Relaxed structures: Ga2Al2As3Sb

In Ga2Al2As3Sb, a fraction x of the As atoms was replaced by P. Every composition used one cell of 8 atoms with 3 of these sites, and the atoms and the lattice relaxed.

Ga2Al2As3Sb (Cmm2), relaxed in vdW-DF3-opt2 (Quantum ESPRESSO):
{"group": "Cmm2", "cell": {"a": 8.215, "b": 8.225, "c": 5.805}, "sites": [["Al", "4e", 0, 0.2608, 0.0091], ["As", "2b", 0, 0.5, 0.7476], ["As", "4c", 0.25, 0.25, 0.2493], ["Ga", "4d", 0.2433, 0.5, 0.4916], ["Sb", "2a", 0, 0, 0.7524]]}

Ga2Al2As3Sb (Cmm2), relaxed in r2SCAN+SOC (our DFT code):
{"group": "Cmm2", "cell": {"a": 8.197, "b": 8.204, "c": 5.792}, "sites": [["Al", "4e", 0, 0.2605, 0.0091], ["As", "2b", 0, 0.5, 0.7481], ["As", "4c", 0.25, 0.25, 0.2491], ["Ga", "4d", 0.2431, 0.5, 0.4917], ["Sb", "2a", 0, 0, 0.7521]]}

Ga2Al2As3Sb (Cmm2), relaxed in HISS (our DFT code):
{"group": "Cmm2", "cell": {"a": 8.162, "b": 8.165, "c": 5.768}, "sites": [["Al", "4e", 0, 0.2602, 0.009], ["As", "2b", 0, 0.5, 0.7475], ["As", "4c", 0.25, 0.25, 0.2497], ["Ga", "4d", 0.2431, 0.5, 0.4918], ["Sb", "2a", 0, 0, 0.7515]]}

Ga2Al2As2PSb (P2), relaxed in HSE06 (our DFT code):
{"group": "P2", "cell": {"a": 5.746, "b": 5.747, "c": 5.752, "beta": 90.03}, "sites": [["Al", "2e", 0.2547, 0.0135, 0.7347], ["As", "1c", 0.5, 0.2476, 0], ["As", "1d", 0.5, 0.7487, 0.5], ["Ga", "2e", 0.253, 0.4874, 0.2608], ["P", "1b", 0, 0.2499, 0.5], ["Sb", "1a", 0, 0.7521, 0]]}

Ga2Al2As2PSb (P2), relaxed in LDA (VASP):
{"group": "P2", "cell": {"a": 5.691, "b": 5.693, "c": 5.698, "beta": 90.02}, "sites": [["Al", "2e", 0.2552, 0.986, 0.2664], ["As", "1c", 0.5, 0.7518, 0], ["As", "1d", 0.5, 0.2537, 0.5], ["Ga", "2e", 0.2531, 0.5129, 0.7395], ["P", "1b", 0, 0.748, 0.5], ["Sb", "1a", 0, 0.2488, 0]]}

Ga2Al2As2PSb (P2), relaxed in vdW-DF3-opt2 (Quantum ESPRESSO):
{"group": "P2", "cell": {"a": 5.756, "b": 5.755, "c": 5.763, "beta": 90.06}, "sites": [["Al", "2e", 0.2556, 0.0134, 0.7344], ["As", "1c", 0.5, 0.2478, 0], ["As", "1d", 0.5, 0.7476, 0.5], ["Ga", "2e", 0.2532, 0.4876, 0.2601], ["P", "1b", 0, 0.2506, 0.5], ["Sb", "1a", 0, 0.7521, 0]]}

Ga2Al2As2PSb (P2), relaxed in r2SCAN+SOC (our DFT code):
{"group": "P2", "cell": {"a": 5.74, "b": 5.741, "c": 5.747, "beta": 90.03}, "sites": [["Al", "2e", 0.2552, 0.0136, 0.7346], ["As", "1c", 0.5, 0.2478, 0], ["As", "1d", 0.5, 0.7482, 0.5], ["Ga", "2e", 0.253, 0.4874, 0.2607], ["P", "1b", 0, 0.2502, 0.5], ["Sb", "1a", 0, 0.7518, 0]]}

Ga2Al2As2PSb (P2), relaxed in HISS (our DFT code):
{"group": "P2", "cell": {"a": 5.714, "b": 5.717, "c": 5.721, "beta": 90.0}, "sites": [["Al", "2e", 0.2549, 0.9865, 0.265], ["As", "1c", 0.5, 0.7516, 0], ["As", "1d", 0.5, 0.2523, 0.5], ["Ga", "2e", 0.2531, 0.5125, 0.7391], ["P", "1b", 0, 0.7493, 0.5], ["Sb", "1a", 0, 0.2489, 0]]}

Ga2Al2AsP2Sb (Cmm2), relaxed in PBEsol (our DFT code):
{"group": "Cmm2", "cell": {"a": 8.025, "b": 8.027, "c": 5.681}, "sites": [["Al", "4d", 0.2396, 0.5, 0.9817], ["As", "2b", 0, 0.5, 0.2529], ["Ga", "4e", 0, 0.2566, 0.5172], ["P", "4c", 0.25, 0.25, 0.7505], ["Sb", "2a", 0, 0, 0.2482]]}

Ga2Al2AsP2Sb (Cmm2), relaxed in r2SCAN (our DFT code):
{"group": "Cmm2", "cell": {"a": 8.043, "b": 8.046, "c": 5.693}, "sites": [["Al", "4e", 0, 0.2601, 0.0179], ["As", "2b", 0, 0.5, 0.7481], ["Ga", "4d", 0.2432, 0.5, 0.4832], ["P", "4c", 0.25, 0.25, 0.249], ["Sb", "2a", 0, 0, 0.7516]]}

Ga2Al2AsP2Sb (Cmm2), relaxed in LDA (VASP):
{"group": "Cmm2", "cell": {"a": 7.972, "b": 7.977, "c": 5.644}, "sites": [["Al", "4d", 0.2395, 0.5, 0.9815], ["As", "2b", 0, 0.5, 0.2537], ["Ga", "4e", 0, 0.2568, 0.5173], ["P", "4c", 0.25, 0.25, 0.7498], ["Sb", "2a", 0, 0, 0.2492]]}

Ga2Al2AsP2Sb (Cmm2), relaxed in HISS (our DFT code):
{"group": "Cmm2", "cell": {"a": 8.007, "b": 8.009, "c": 5.669}, "sites": [["Al", "4d", 0.2402, 0.5, 0.9822], ["As", "2b", 0, 0.5, 0.2523], ["Ga", "4e", 0, 0.2569, 0.5166], ["P", "4c", 0.25, 0.25, 0.7505], ["Sb", "2a", 0, 0, 0.2492]]}

Ga2Al2P3Sb (Cmm2), relaxed in PBEsol (our DFT code):
{"group": "Cmm2", "cell": {"a": 7.954, "b": 7.958, "c": 5.62}, "sites": [["Al", "4e", 0, 0.2654, 0.0134], ["Ga", "4d", 0.2395, 0.5, 0.4875], ["P", "2b", 0, 0.5, 0.7461], ["P", "4c", 0.25, 0.25, 0.2495], ["Sb", "2a", 0, 0, 0.7532]]}

Ga2Al2P3Sb (Cmm2), relaxed in r2SCAN (our DFT code):
{"group": "Cmm2", "cell": {"a": 7.973, "b": 7.98, "c": 5.633}, "sites": [["Al", "4e", 0, 0.2648, 0.0132], ["Ga", "4d", 0.2394, 0.5, 0.4877], ["P", "2b", 0, 0.5, 0.7474], ["P", "4c", 0.25, 0.25, 0.2491], ["Sb", "2a", 0, 0, 0.7526]]}

Ga2Al2P3Sb (Cmm2), relaxed in LDA (VASP):
{"group": "Cmm2", "cell": {"a": 7.904, "b": 7.906, "c": 5.584}, "sites": [["Al", "4e", 0, 0.2655, 0.0136], ["Ga", "4d", 0.2393, 0.5, 0.4874], ["P", "2b", 0, 0.5, 0.7453], ["P", "4c", 0.25, 0.25, 0.2502], ["Sb", "2a", 0, 0, 0.7523]]}

Ga2Al2P3Sb (Cmm2), relaxed in vdW-DF3-opt2 (Quantum ESPRESSO):
{"group": "Cmm2", "cell": {"a": 7.996, "b": 8.007, "c": 5.65}, "sites": [["Al", "4e", 0, 0.265, 0.013], ["Ga", "4d", 0.2398, 0.5, 0.4878], ["P", "2b", 0, 0.5, 0.7468], ["P", "4c", 0.25, 0.25, 0.2493], ["Sb", "2a", 0, 0, 0.753]]}

Ga2Al2P3Sb (Cmm2), relaxed in r2SCAN+SOC (our DFT code):
{"group": "Cmm2", "cell": {"a": 7.972, "b": 7.979, "c": 5.633}, "sites": [["Al", "4e", 0, 0.2647, 0.0132], ["Ga", "4d", 0.2394, 0.5, 0.4878], ["P", "2b", 0, 0.5, 0.7474], ["P", "4c", 0.25, 0.25, 0.2491], ["Sb", "2a", 0, 0, 0.7526]]}

Ga2Al2P3Sb (Cmm2), relaxed in HISS (our DFT code):
{"group": "Cmm2", "cell": {"a": 7.939, "b": 7.941, "c": 5.609}, "sites": [["Al", "4e", 0, 0.2644, 0.0131], ["Ga", "4d", 0.2392, 0.5, 0.4879], ["P", "2b", 0, 0.5, 0.7471], ["P", "4c", 0.25, 0.25, 0.2496], ["Sb", "2a", 0, 0, 0.7519]]}
